Relaxed structures: HfWN

Films of HfWN with (11-20) faces were cut to different thicknesses. Each has the bulk's composition, and bare surfaces. The in-plane lattice was held at the bulk's, and all atoms relaxed.

HfWN (P3m1), relaxed in r2SCAN+D3(BJ):
{"group": "P3m1", "cell": {"a": 3.111, "c": 4.813}, "sites": [["Hf", "1c", "2/3", "1/3", 0.7432], ["N", "1a", 0, 0, 0.0077], ["W", "1b", "1/3", "2/3", 0.2491]]}

The (11-20) surface of HfWN (P3m1), 4.7 Å film, relaxed in r2SCAN:
9
Lattice="4.8252 0 0 0 5.4096 0 0 0 16.1114" pbc="T T F"
Hf 1.138 4.421 6.457
N 4.781 2.744 6.582
W 3.7 1.039 6.835
Hf 1.29 1.784 8.056
W 3.52 3.621 8.056
N 0.077 5.234 8.056
W 3.7 1.039 9.277
N 4.781 2.744 9.53
Hf 1.138 4.421 9.655

The (11-20) surface of HfWN (P3m1), 4.7 Å film, relaxed in PBEsol:
9
Lattice="4.7944 0 0 0 5.3893 0 0 0 16.1114" pbc="T T F"
Hf 1.14 4.406 6.476
N 4.743 2.73 6.574
W 3.677 1.033 6.834
Hf 1.282 1.781 8.056
W 3.511 3.602 8.056
N 0.06 5.228 8.056
W 3.677 1.033 9.277
N 4.743 2.73 9.538
Hf 1.14 4.406 9.635

The (11-20) surface of HfWN (P3m1), 4.7 Å film, relaxed in r2SCAN+D3(BJ):
9
Lattice="4.8132 0 0 0 5.3892 0 0 0 16.1114" pbc="T T F"
Hf 1.138 4.409 6.453
N 4.77 2.731 6.58
W 3.685 1.031 6.832
Hf 1.288 1.778 8.056
W 3.511 3.61 8.056
N 0.081 5.217 8.056
W 3.685 1.031 9.279
N 4.77 2.731 9.531
Hf 1.138 4.409 9.659

The (11-20) surface of HfWN (P3m1), 6.2 Å film, relaxed in r2SCAN:
12
Lattice="4.8252 0 0 0 5.4096 0 0 0 17.6671" pbc="T T F"
Hf 1.188 4.406 6.476
N 4.758 2.699 6.603
W 3.613 1.045 6.856
Hf 1.287 1.746 8.002
W 3.568 3.711 8.03
N 0.062 5.326 8.028
W 3.568 1.006 9.638
N 0.062 2.621 9.64
Hf 1.287 4.451 9.665
W 3.613 3.75 10.811
N 4.758 5.404 11.064
Hf 1.188 1.701 11.191

The (11-20) surface of HfWN (P3m1), 6.2 Å film, relaxed in PBEsol:
12
Lattice="4.7944 0 0 0 5.3893 0 0 0 17.6671" pbc="T T F"
Hf 1.17 4.398 6.494
N 4.72 2.681 6.582
W 3.612 1.033 6.85
Hf 1.278 1.753 8.012
W 3.566 3.676 8.039
N 0.036 5.321 8.054
W 3.566 0.981 9.628
N 0.036 2.626 9.613
Hf 1.278 4.448 9.655
W 3.612 3.728 10.817
N 4.72 5.375 11.085
Hf 1.17 1.703 11.173

The (11-20) surface of HfWN (P3m1), 6.2 Å film, relaxed in r2SCAN+D3(BJ):
12
Lattice="4.8132 0 0 0 5.3892 0 0 0 17.6671" pbc="T T F"
Hf 1.182 4.398 6.471
N 4.748 2.685 6.597
W 3.604 1.034 6.848
Hf 1.287 1.744 8.003
W 3.559 3.692 8.028
N 0.059 5.31 8.035
W 3.559 0.998 9.64
N 0.059 2.615 9.632
Hf 1.287 4.438 9.664
W 3.604 3.729 10.819
N 4.748 5.38 11.07
Hf 1.182 1.703 11.196

The (11-20) surface of HfWN (P3m1), 7.8 Å film, relaxed in r2SCAN:
15
Lattice="4.8252 0 0 0 5.4096 0 0 0 19.2229" pbc="T T F"
Hf 1.117 4.438 6.456
N 4.768 2.678 6.587
W 3.623 1.02 6.844
Hf 1.307 1.777 7.997
W 3.551 3.661 8.041
N 0.029 5.341 8.069
W 3.713 0.948 9.611
N 0.002 2.73 9.611
Hf 1.272 4.475 9.611
Hf 1.307 1.777 11.226
W 3.551 3.661 11.182
N 0.029 5.341 11.154
W 3.623 1.02 12.379
N 4.768 2.678 12.636
Hf 1.117 4.438 12.767

The (11-20) surface of HfWN (P3m1), 7.8 Å film, relaxed in PBEsol:
15
Lattice="4.7944 0 0 0 5.3893 0 0 0 19.2229" pbc="T T F"
N 4.726 2.671 6.548
Hf 1.118 4.406 6.483
W 3.616 1.037 6.851
Hf 1.279 1.779 8.015
W 3.562 3.622 8.062
N 0.011 5.326 8.068
W 3.683 0.924 9.611
N 4.786 2.728 9.611
Hf 1.261 4.475 9.611
Hf 1.279 1.779 11.208
W 3.562 3.622 11.161
N 0.011 5.326 11.154
W 3.616 1.037 12.372
N 4.726 2.671 12.675
Hf 1.118 4.406 12.74

The (11-20) surface of HfWN (P3m1), 7.8 Å film, relaxed in r2SCAN+D3(BJ):
15
Lattice="4.8132 0 0 0 5.3892 0 0 0 19.2229" pbc="T T F"
Hf 1.117 4.425 6.453
N 4.757 2.666 6.584
W 3.611 1.011 6.841
Hf 1.303 1.772 7.999
W 3.542 3.647 8.042
N 0.03 5.323 8.07
W 3.7 0.942 9.611
N 0.002 2.719 9.611
Hf 1.271 4.46 9.611
Hf 1.303 1.772 11.223
W 3.542 3.647 11.181
N 0.03 5.323 11.153
W 3.611 1.011 12.381
N 4.757 2.666 12.639
Hf 1.117 4.425 12.77
